Monoclinic Mg5In2Sn2 from first principles

The starting structure is a calculated one from the Alexandria database (agm003313807).

How was it computed?
Our DFT code relaxed the cell in r2SCAN, with our DFT code's soft PAW datasets, plane waves to 500 eV, Gaussian smearing of 0.1 eV. A copy was also relaxed with PBEsol (our DFT code) and the machine-learned potential PET-MAD-S 1.6.

Computing times, on virtual CPUs of a shared AMD EPYC server
Method | k-points | One run
r2SCAN (our DFT code) | 8×8×6 | 74 s on 2 CPUs
r2SCAN (VASP) | 8×8×6 | not given
PBEsol (our DFT code) | 8×8×6 | 86 s on 1 CPU
r2SCAN+SOC (our DFT code) | 8×8×6 | 1.7 min on 6 CPUs
HSE06 (our DFT code) | 8×8×6 | 3.1 min on 12 CPUs
PET-MAD-S 1.6 | n/a | under 1 s on 1 CPU
One run is the wall time to compute the 9-atom cell from scratch, at fixed geometry with those k-points, plus any analysis of its bands, orbitals and charges, which differs between methods.

The density of states is a broadened average over interpolated bands, and can be 20% or more from the value at the Fermi level itself.

Where are the atoms?
The crystal is monoclinic (C2/m). Its primitive cell in extended XYZ format, in Å:
9
Lattice="7.9125 -2.2507 0.07 7.9125 2.2507 0.07 -1.1147 0 6.0846" pbc="T T T"
Mg 0 0 0
Mg 3.022 0 0.712
Mg 11.689 0 5.513
Mg 5.735 0 4.098
Mg 8.976 0 2.126
In 2.395 0 3.678
In 12.315 0 2.547
Sn 6.127 0 1.072
Sn 8.583 0 5.152

What does the calculation predict?
Property | Method and value
Formation energy (eV/atom) | r2SCAN gives −0.093, PBEsol gives −0.106, PET-MAD-S 1.6 gives −0.104
Volume per atom (Å³) | r2SCAN gives 24.12, PBEsol gives 23.89, PET-MAD-S 1.6 gives 23.91
Bulk modulus (GPa) | PBEsol gives 44, PET-MAD-S 1.6 gives 44
Density of states at E_F (states/eV per atom) | r2SCAN gives 0.37, PBEsol gives 0.40
Shear modulus (GPa) | PBEsol gives 20, PET-MAD-S 1.6 gives 19
Debye temperature from elasticity (K) | PBEsol gives 240, PET-MAD-S 1.6 gives 236
Highest phonon at Γ (cm⁻¹) | PBEsol gives 243, PET-MAD-S 1.6 gives 257

It has no band gap in r2SCAN. It has none in HSE06 either.

What is known of its stability?
At 0 K, PBEsol finds no imaginary vibration at the zone centre.